Computed properties of AuCu3In (Imma)

The starting structure is a calculated one from the Alexandria database (agm005903279).

Method
r2SCAN: meta-GGA DFT (our DFT code), gave the structure
PBEsol: plane-wave DFT (our DFT code), relaxed for itself
PET-MAD-S 1.6: machine-learned potential, relaxed for itself

Computing times, on virtual CPUs of a shared AMD EPYC server
Method | k-points | One run
r2SCAN (our DFT code) | 8×8×8 | 2 min on 1 CPU
r2SCAN (VASP) | 8×8×8 | not given
PBEsol (our DFT code) | 8×8×8 | 86 s on 1 CPU
r2SCAN+SOC (our DFT code) | 8×8×8 | 91 s on 4 CPUs
HSE06 (our DFT code) | 8×8×8 | 44 s on 16 CPUs
PET-MAD-S 1.6 | n/a | under 1 s on 1 CPU
One run is the wall time to compute the 10-atom cell from scratch, at fixed geometry with those k-points, plus any analysis of its bands, orbitals and charges, which differs between methods.

The density of states is a broadened average over interpolated bands, and can be 20% or more from the value at the Fermi level itself.

Structure
The crystal is orthorhombic, Imma (No. 74), with a = 4.121 Å, b = 5.565 Å, c = 12.775 Å. Its sites are Cu 4a (0, 0, 0), 8h (0, 0.517, 0.1967); In 4e (0, 1/4, 0.3847); Au 4e (0, 1/4, 0.6085).

Properties
Property | r2SCAN | PBEsol | PET-MAD-S 1.6
Formation energy (eV/atom) | −0.040 | −0.037 | −0.020
Volume per atom (Å³) | 14.65 | 14.39 | 14.69
Bulk modulus (GPa) | n/a | 139 | 115
Density of states at E_F (states/eV per atom) | 0.28 | 0.29 | n/a
Shear modulus (GPa) | n/a | 42 | 37
Debye temperature from elasticity (K) | n/a | 263 | 247
Highest phonon at Γ (cm⁻¹) | n/a | 238 | 226

It has no band gap in r2SCAN. It has none in HSE06 either.

Stability
At 0 K, PBEsol finds no imaginary vibration at the zone centre.